Computed properties of TaWCoAl6 (P2)

The starting structure is that of WAl2 (P6_422), with 1/3 of the W replaced by Ta and 1/3 of the W replaced by Co in one ordered arrangement.

Structure relaxed by r2SCAN in the program VASP. Relaxed separately: the machine-learned potential PET-OMat-S.

Computing times, on virtual CPUs of a shared Intel Xeon server
Method | k-points | One run
r2SCAN (VASP) | 8×5×8 | not given
r2SCAN (GPAW) | 8×5×8 | 3.7 min on 8 CPUs
PET-OMat-S | n/a | under 1 s on 1 CPU
PBEsol+DMFT (w2dynamics) | 8×8×6 | not given
One run is the wall time to compute the 9-atom cell from scratch, at fixed geometry with those k-points, plus any analysis of its bands, orbitals and charges, which differs between methods. DMFT's k-points and times are for primitive cells, which can have fewer atoms, and one run covers its bands and all the iterations of its loop.

A machine-learned potential finds that this structure, once disturbed, distorts and gains at least 33 meV per atom. The properties listed below are for a state with no moment on Co. The density of states is a broadened average over interpolated bands, and can be 20% or more from the value at the Fermi level itself.

The crystal is monoclinic (P2). Its primitive cell in fractional coordinates:
a, b, c = 4.849, 6.682, 4.779 Å; α, β, γ = 90°, 120.03°, 90°
Al 0.8495 0.5156 0.1766
Al 0.647 0.8362 0.8283
Al 0.1477 0.1484 0.3298
Al 0.1505 0.5156 0.8234
Al 0.353 0.8362 0.1717
Al 0.8523 0.1484 0.6702
Co 0 0.8344 0.5
Ta 0.5 0.4809 0.5
W 0.5 0.1842 0

Method | Formation energy (eV/atom) | Volume per atom (Å³) | Density of states at E_F (states/eV per atom)
r2SCAN | −0.122 | 14.89 | 0.44
PET-OMat-S | −0.143 | 15.16 | n/a

It has no band gap in r2SCAN. The force field EAM disagrees on the volume per atom, giving 16.64 Å³. Dynamical mean-field theory (PBEsol+DMFT in w2dynamics; U = 7.3 eV and J = 0.88 eV on Co d) describes the paramagnet at 600 K. Such results depend on U and J. The paramagnet is a Fermi liquid. It has a mass enhancement of 1.1 and no large unscreened d moment.

At 0 K, PET-OMat-S finds it unstable, with imaginary vibration at the zone centre (down to 79i cm⁻¹).